Crystal record: SrCuIrGe2 (I-4m2)

SrCuIrGe2 was built from SrPdIrGe2 (I-4m2) by replacing Pd by Cu.

Structure relaxed by PBEsol in a DFT program. Relaxed separately: the hybrid HSE06.

Computing times, on virtual CPUs of a shared Intel Xeon server
Method | k-points | One run
PBEsol | 9×9×9 | 2.2 min on 1 CPU
r2SCAN | 9×9×9 | 3.1 min on 1 CPU
HSE06 | 7×7×7 | 2.5 min on 4 CPUs
One run is the wall time to compute the 5-atom cell from scratch, at fixed geometry with those k-points, plus any analysis of its bands, orbitals and charges, which differs between methods.

The plasma energy is the unscreened one, from the bands' slopes on the Fermi surface, which was sampled on a fine grid of its own, and not on the k-mesh. It is not the plasmon's energy, which is shifted by transitions between bands. Among metals that have been measured, Drude fits to optical data mostly come within 10% of such values for simple and noble metals. They are up to about 40% lower for transition metals and their compounds, and lower still for strongly correlated ones. The mean over directions is a root mean square. Spin-orbit coupling can matter with Ir: in tests on metals with 5d elements, it lowered the plasma energy by 5% typically and 17% at most. The resistivity is only the part that phonons cause in a perfect, ordered crystal, by the Boltzmann equation with harmonic phonons and no thermal expansion. In tests, half of 74 compounds measured 1.1 to 2 times r2SCAN's value, or 1.2 to 2.1 times PBEsol's, in part from their defects. A quarter measured more, carbides often several times as much, and a few about a third less than was computed. Spin-orbit coupling is left out, and can matter with Ir: in tests with Ta, W, Re, Ir and Pt, leaving it out put the resistivity 4 to 36% low. The mean over directions is the inverse of the mean conductivity, and is near a polycrystal's value. HSE06 tends to make a metal's bands too wide and its moments too large, so a GGA is often nearer to measurement.

Tetragonal, I-4m2 (No. 119), with a = 4.174 Å, c = 10.605 Å
Ge 4e (0, 0, 0.3717)
Sr 2a (0, 0, 0)
Cu 2d (1/2, 0, 1/4)
Ir 2c (0, 1/2, 1/4)

At 0 K, PBEsol finds no imaginary vibration in a supercell of 135 atoms.

Method | Formation energy (eV/atom) | Volume per atom (Å³) | Resistivity from phonons at 300 K (mean over directions), in μΩ cm | Drude plasma energy (mean over directions), in eV
PBEsol | −0.449 | 18.48 | 24.5 | 4.87
HSE06 | −0.459 | 19.01 | n/a | n/a

It has no band gap in PBEsol. It has none in HSE06 either.